Relaxed structures: Cs2SnCl6

Hydrostatic pressure was applied to Cs2SnCl6. The atoms and the lattice relaxed at each pressure.

Cs2SnCl6 (Fm-3m), relaxed in PBEsol (VASP):
{"group": "Fm-3m", "cell": {"a": 10.346}, "sites": [["Cl", "24e", 0, 0, 0.2369], ["Cs", "8c", 0.25, 0.25, 0.25], ["Sn", "4a", 0, 0, 0]]}

Cs2SnCl6 (Fm-3m), at 1.5 GPa, relaxed in PBEsol (VASP):
{"group": "Fm-3m", "cell": {"a": 10.021}, "sites": [["Cl", "24e", 0, 0, 0.2437], ["Cs", "8c", 0.25, 0.25, 0.25], ["Sn", "4a", 0, 0, 0]]}

Cs2SnCl6 (Fm-3m), at 3 GPa, relaxed in PBEsol (VASP):
{"group": "Fm-3m", "cell": {"a": 9.821}, "sites": [["Cl", "24e", 0, 0, 0.2479], ["Cs", "8c", 0.25, 0.25, 0.25], ["Sn", "4a", 0, 0, 0]]}

Cs2SnCl6 (Fm-3m), at 4.5 GPa, relaxed in PBEsol (VASP):
{"group": "Fm-3m", "cell": {"a": 9.679}, "sites": [["Cl", "24e", 0, 0, 0.2507], ["Cs", "8c", 0.25, 0.25, 0.25], ["Sn", "4a", 0, 0, 0]]}

Cs2SnCl6 (Fm-3m), at 6 GPa, relaxed in PBEsol (VASP):
{"group": "Fm-3m", "cell": {"a": 9.565}, "sites": [["Cl", "24e", 0, 0, 0.2529], ["Cs", "8c", 0.25, 0.25, 0.25], ["Sn", "4a", 0, 0, 0]]}
